Crystal record: TiOsRuSn (F-43m)

This crystal was modelled from HfOsRuSn (F-43m) by replacing Hf by Ti.

We optimised the atoms and lattice with plane-wave HSE06 in VASP, keeping the symmetry. For comparison we relaxed it with r2SCAN (VASP), the machine-learned potential MACE-MPA-0 and MS1 (VASP).

Computing times, on virtual CPUs of a shared Intel Xeon server
Method | k-points | One run
HSE06 (VASP) | 5×5×5 | not given
r2SCAN (VASP) | 11×11×11 | not given
MS1 (VASP) | 11×11×11 | not given
MACE-MPA-0 | n/a | under 1 s on 1 CPU
PBEsol+DMFT (w2dynamics) | 16×16×16 | 5.5 min on 8 CPUs
One run is the wall time to compute the 4-atom cell from scratch, at fixed geometry with those k-points, plus any analysis of its bands, orbitals and charges, which differs between methods. Semilocal runs correct the energies, forces and stresses of HSE06 (VASP) for a coarse k-mesh, and a single run's time leaves them out. DMFT's k-points and times are for primitive cells, which can have fewer atoms, and one run covers its bands and all the iterations of its loop.

Spin-orbit coupling is left out of the properties listed below, though the crystal holds Os. MS1 is a meta-GGA “made simple”, with one fitted parameter. MS1 typically makes a semiconductor's gap 0.6 eV too narrow.

data_TiOsRuSn
_symmetry_space_group_name_H-M 'F-43m'
_symmetry_Int_Tables_number 216
_cell_length_a 6.247
_cell_length_b 6.247
_cell_length_c 6.247
_cell_angle_alpha 90
_cell_angle_beta 90
_cell_angle_gamma 90
loop_
_atom_site_label
_atom_site_fract_x
_atom_site_fract_y
_atom_site_fract_z
Ru1 0.25 0.25 0.25
Sn1 0 0 0.5
Ti1 0 0 0
Os1 0.25 0.25 0.75

Property | Method and value
Band gap (eV) | HSE06 gives 0.80, r2SCAN gives 0.17, MS1 gives 0.40
Formation energy (eV/atom) | HSE06 gives −0.681, r2SCAN gives −0.501, MACE-MPA-0 gives −0.420, MS1 gives −0.524
Volume per atom (Å³) | HSE06 gives 15.24, r2SCAN gives 15.47, MACE-MPA-0 gives 15.40, MS1 gives 15.31
Bulk modulus (GPa) | MACE-MPA-0 gives 258
Shear modulus (GPa) | MACE-MPA-0 gives 109
Debye temperature from elasticity (K) | MACE-MPA-0 gives 398
Highest phonon at Γ (cm⁻¹) | MACE-MPA-0 gives 246

In HSE06 the valence edge is mainly Ti d, Ru d and Os d. Dynamical mean-field theory (PBEsol+DMFT in w2dynamics; U = 4.7 eV and J = 0.62 eV on Ru d) describes the paramagnet at 600 K. Such results depend on U and J. The paramagnet is a semimetal, or has a gap too narrow to survive at this temperature. It has no large unscreened d moment.

At 0 K, PBEsol in the program Quantum ESPRESSO finds no imaginary vibration at the zone centre.